Computed properties of TaNbRu4Ni2 (I4/mmm)

TaNbRu4Ni2 was built from TaRu2Ni (P4/mmm) by replacing 50% of the Ta by Nb in an ordered pattern.

Our DFT code relaxed the cell in r2SCAN, with our DFT code's soft PAW datasets, plane waves to 500 eV, Gaussian smearing of 0.1 eV. That geometry also served for RPA@r2SCAN (VASP). A copy was also relaxed with the hybrid HSE06 (our DFT code) and PBEsol (our DFT code).

Computing times, on virtual CPUs of a shared AMD EPYC server
Method | k-points | One run
r2SCAN (our DFT code) | 10×10×10 | 91 s on 1 CPU
r2SCAN (VASP) | 10×10×10 | not given
PBEsol (our DFT code) | 10×10×10 | 61 s on 1 CPU
LAK (VASP) | 10×10×10 | not given
TM (VASP) | 10×10×10 | not given
HSE06 (our DFT code) | 8×8×8 | 67 s on 8 CPUs
RPA@r2SCAN (VASP) | n/a | not given
One run is the wall time to compute the 8-atom cell from scratch, at fixed geometry with those k-points, plus any analysis of its bands, orbitals and charges, which differs between methods. The RPA's time for a cell covers about twenty starts of its program, on the primitive cell and several k-meshes, which count as one run.

The properties listed below are for a state with no moment on Ni. The RPA's numerical error is about 5 meV per atom in a crystal with a clear gap and 15 in one without, or at times three times that, so it doesn't resolve smaller differences. Its formation energies count from magnetic elements whose own energies can be 0.1 to 0.2 eV per atom off. HSE06 tends to make a metal's bands too wide and its moments too large, so a GGA is often nearer to measurement. The density of states is a broadened average over interpolated bands, and can be 20% or more from the value at the Fermi level itself.

The crystal is tetragonal (I4/mmm). Its primitive cell in fractional coordinates:
a, b, c = 5.345, 5.345, 5.345 Å; α, β, γ = 60.97°, 91.69°, 60.97°
Ni 0 0.5 0.5
Ni 0.5 0.5 0
Ru 0 0.5 0
Ru 0.5 0.5 0.5
Ru 0.5 0 0
Ru 0 0 0.5
Nb 0 0 0
Ta 0.5 0 0.5

At 0 K, r2SCAN finds no imaginary vibration at the zone centre. In RPA@r2SCAN (VASP), at the r2SCAN geometry, this crystal's energy of mixing from TaRu2Ni and NbRu2Ni in the P4/mmm structure is −17.5 meV/atom. Between two structures, the frozen 4f shell of Ta can add up to 5 meV per atom for each 1% by which their volumes differ.

Property | r2SCAN | HSE06 | PBEsol | RPA@r2SCAN
Formation energy (eV/atom) | −0.255 | −0.297 | −0.242 | −0.249
Volume per atom (Å³) | 13.69 | 13.51 | 13.50 | n/a
Bulk modulus (GPa) | n/a | 286 | 281 | n/a
Density of states within 0.4 eV of E_F (states/eV per atom) | 0.77 | 0.54 | 0.83 | n/a
Shear modulus (GPa) | n/a | 147 | 139 | n/a
Debye temperature from elasticity (K) | n/a | 482 | 470 | n/a

It has no band gap in r2SCAN, and the states at the Fermi level are mainly Ru d. It has none in HSE06 either.